Relaxed structures: Al3P2Sb

A uniaxial stress strained Al3P2Sb along [001]. Positive strain is tensile. Indices refer to the conventional cell of the ordered crystal (I-4m2). The atoms and the rest of the lattice relaxed, so that the only stress is the imposed one.

Al3P2Sb (I-4m2), relaxed in r2SCAN (VASP):
{"group": "I-4m2", "cell": {"a": 4.034, "c": 17.106}, "sites": [["Al", "2a", 0, 0, 0], ["Al", "4e", 0, 0, 0.3465], ["P", "4f", 0, 0.5, 0.0765], ["Sb", "2d", 0, 0.5, 0.75]]}

Al3P2Sb (I-4m2), -1% uniaxial strain along [001], relaxed in r2SCAN (VASP):
{"group": "I-4m2", "cell": {"a": 4.047, "c": 16.935}, "sites": [["Al", "2a", 0, 0, 0], ["Al", "4e", 0, 0, 0.3467], ["P", "4f", 0, 0.5, 0.0764], ["Sb", "2d", 0, 0.5, 0.75]]}

Al3P2Sb (I-4m2), -1% uniaxial strain along [001], relaxed in PBEsol (VASP):
{"group": "I-4m2", "cell": {"a": 4.045, "c": 16.894}, "sites": [["Al", "2a", 0, 0, 0], ["Al", "4e", 0, 0, 0.3469], ["P", "4f", 0, 0.5, 0.0763], ["Sb", "2d", 0, 0.5, 0.75]]}

Al3P2Sb (I-4m2), +1% uniaxial strain along [001], relaxed in r2SCAN (VASP):
{"group": "I-4m2", "cell": {"a": 4.021, "c": 17.277}, "sites": [["Al", "2a", 0, 0, 0], ["Al", "4e", 0, 0, 0.3464], ["P", "4f", 0, 0.5, 0.0767], ["Sb", "2d", 0, 0.5, 0.75]]}

Al3P2Sb (I-4m2), +1% uniaxial strain along [001], relaxed in PBEsol (VASP):
{"group": "I-4m2", "cell": {"a": 4.018, "c": 17.236}, "sites": [["Al", "2a", 0, 0, 0], ["Al", "4e", 0, 0, 0.3465], ["P", "4f", 0, 0.5, 0.0766], ["Sb", "2d", 0, 0.5, 0.75]]}

Al3P2Sb (I-4m2), +2% uniaxial strain along [001], relaxed in r2SCAN (VASP):
{"group": "I-4m2", "cell": {"a": 4.008, "c": 17.448}, "sites": [["Al", "2a", 0, 0, 0], ["Al", "4e", 0, 0, 0.3462], ["P", "4f", 0, 0.5, 0.0768], ["Sb", "2d", 0, 0.5, 0.75]]}

Al3P2Sb (I-4m2), +2% uniaxial strain along [001], relaxed in PBEsol (VASP):
{"group": "I-4m2", "cell": {"a": 4.005, "c": 17.406}, "sites": [["Al", "2a", 0, 0, 0], ["Al", "4e", 0, 0, 0.3464], ["P", "4f", 0, 0.5, 0.0767], ["Sb", "2d", 0, 0.5, 0.75]]}

Al3P2Sb (I-4m2), +2% uniaxial strain along [001], other dimensions held, relaxed in r2SCAN (VASP):
{"group": "I-4m2", "cell": {"a": 4.034, "c": 17.448}, "sites": [["Al", "2a", 0, 0, 0], ["Al", "4e", 0, 0, 0.3462], ["P", "4f", 0, 0.5, 0.0767], ["Sb", "2d", 0, 0.5, 0.75]]}

Al3P2Sb (I-4m2), +2% uniaxial strain along [001], other dimensions held, relaxed in PBEsol (VASP):
{"group": "I-4m2", "cell": {"a": 4.032, "c": 17.406}, "sites": [["Al", "2a", 0, 0, 0], ["Al", "4e", 0, 0, 0.3463], ["P", "4f", 0, 0.5, 0.0767], ["Sb", "2d", 0, 0.5, 0.75]]}
